Computed properties of NaOsF6 (R-3m)

This crystal was derived from CsRuF6 (R-3m) by replacing Ru by Os, then replacing Cs by Na.

Structure relaxed by HSE06 in our DFT code. Also run on that structure: PBEsol+SOC (VASP). Relaxed separately: r2SCAN (our DFT code) and the machine-learned potential SevenNet-l3i5.

Computing times, on virtual CPUs of a shared AMD EPYC server
Method | k-points | One run
HSE06 (our DFT code) | 5×5×5 | 58 s on 2 CPUs
r2SCAN (our DFT code) | 5×5×5 | 36 s on 1 CPU
PBEsol+SOC (VASP) | 5×5×5 | not given
r2SCAN+D3(BJ) (our DFT code) | 5×5×5 | 23 s on 1 CPU
HSE12 (our DFT code) | 3×3×3 | 48 s on 1 CPU
SevenNet-l3i5 | n/a | under 1 s on 1 CPU
One run is the wall time to compute the 8-atom cell from scratch, at fixed geometry with those k-points, plus any analysis of its bands, orbitals and charges, which differs between methods. Semilocal runs correct the energies, forces and stresses of HSE12 (our DFT code) for a coarse k-mesh, and a single run's time leaves them out.

A machine-learned potential finds that this structure, once disturbed, distorts and gains at least 55 meV per atom. Bulk NaOsF6 was computed with parallel spins. At its relaxed geometry under PBEsol, the lower of two antiparallel starts ends within 15 meV per magnetic atom, so the true order is left open.

Property | HSE06 | r2SCAN | PBEsol+SOC | SevenNet-l3i5
Band gap (eV) | 3.54 | 1.95 | 0.88 | n/a
Formation energy (eV/atom) | −2.192 | −2.299 | n/a | −2.084
Spin moment per atom (μB) | 0.38 | 0.38 | 0.35 | n/a
Volume per atom (Å³) | 14.35 | 13.51 | n/a | 14.40
Harmonic-mean electron mass (m_e) | n/a | 5.296 | n/a | n/a
Harmonic-mean hole mass (m_e) | n/a | 4.70 | n/a | n/a
Highest TO phonon at Γ (cm⁻¹) | 701 | 689 | n/a | 672

LDA in the program GPAW disagrees on the harmonic-mean electron mass, giving 3.589 m_e.

A sample of this composition has been made, with a cell that fits R-3 (quoted by Mazej et al., 2007).

At 0 K, HSE06 finds it unstable, with imaginary vibration at the zone centre (down to 81i cm⁻¹).

The crystal is trigonal, R-3m (No. 166, hexagonal axes), with a = 7.388 Å, c = 7.289 Å. Its sites are F 18h (0.2157, 0.4313, 0.013); Os 3b (0, 0, 1/2); Na 3a (0, 0, 0). Os has 6 F at 1.88 Å.